Relaxed structures: CdHgS2

In CdHgS2, every S atom was replaced by Se or Te. Each began in the structure of CdHgS2, and the atoms and the lattice relaxed within its symmetry.

CdHgSe2 (R3m), held on the lattice of CdHgS2, relaxed in PBE:
{"group": "R3m", "cell": {"a": 4.217, "c": 20.605}, "sites": [["Cd", "3a", 0, 0, 0.0007], ["Hg", "3a", 0, 0, 0.4996], ["Se", "3a", 0, 0, 0.3738], ["Se", "3a", 0, 0, 0.8758]]}
